Relaxed structures: Mg3ZnSe4

In Mg3ZnSe4, every Zn atom was replaced by Cd or Hg. Each began in the structure of Mg3ZnSe4, and the atoms and the lattice relaxed within its symmetry.

Mg3CdSe4 (R-3m), relaxed in PBEsol (VASP):
{"group": "R-3m", "cell": {"a": 3.89, "c": 38.105}, "sites": [["Cd", "3a", 0, 0, 0], ["Mg", "3b", 0, 0, 0.5], ["Mg", "6c", 0, 0, 0.2487], ["Se", "6c", 0, 0, 0.1257], ["Se", "6c", 0, 0, 0.3772]]}

Mg3CdSe4 (R-3m), relaxed in LDA (CP2K):
{"group": "R-3m", "cell": {"a": 3.883, "c": 37.989}, "sites": [["Cd", "3a", 0, 0, 0], ["Mg", "3b", 0, 0, 0.5], ["Mg", "6c", 0, 0, 0.2491], ["Se", "6c", 0, 0, 0.1255], ["Se", "6c", 0, 0, 0.3767]]}

Mg3HgSe4 (R-3m), unstable to distortion according to a learned potential, relaxed in r2SCAN (our DFT code):
{"group": "R-3m", "cell": {"a": 3.925, "c": 38.531}, "sites": [["Hg", "3a", 0, 0, 0], ["Mg", "3b", 0, 0, 0.5], ["Mg", "6c", 0, 0, 0.2481], ["Se", "6c", 0, 0, 0.126], ["Se", "6c", 0, 0, 0.3785]]}

Mg3HgSe4 (R-3m), unstable to distortion according to a learned potential, relaxed in LDA (CP2K):
{"group": "R-3m", "cell": {"a": 3.898, "c": 38.088}, "sites": [["Hg", "3a", 0, 0, 0], ["Mg", "3b", 0, 0, 0.5], ["Mg", "6c", 0, 0, 0.2489], ["Se", "6c", 0, 0, 0.1257], ["Se", "6c", 0, 0, 0.3774]]}

Mg3CdSe4 (R-3m), held on the lattice of Mg3ZnSe4, relaxed in PBEsol (VASP):
{"group": "R-3m", "cell": {"a": 3.823, "c": 37.455}, "sites": [["Cd", "3a", 0, 0, 0], ["Mg", "3b", 0, 0, 0.5], ["Mg", "6c", 0, 0, 0.2485], ["Se", "6c", 0, 0, 0.1257], ["Se", "6c", 0, 0, 0.3775]]}

Mg3CdSe4 (R-3m), held on the lattice of Mg3ZnSe4, relaxed in r2SCAN (our DFT code):
{"group": "R-3m", "cell": {"a": 3.844, "c": 37.645}, "sites": [["Cd", "3a", 0, 0, 0], ["Mg", "3b", 0, 0, 0.5], ["Mg", "6c", 0, 0, 0.2485], ["Se", "6c", 0, 0, 0.1258], ["Se", "6c", 0, 0, 0.3777]]}

Mg3CdSe4 (R-3m), held on the lattice of Mg3ZnSe4, relaxed in LDA (CP2K):
{"group": "R-3m", "cell": {"a": 3.814, "c": 37.343}, "sites": [["Cd", "3a", 0, 0, 0], ["Mg", "3b", 0, 0, 0.5], ["Mg", "6c", 0, 0, 0.249], ["Se", "6c", 0, 0, 0.1256], ["Se", "6c", 0, 0, 0.377]]}
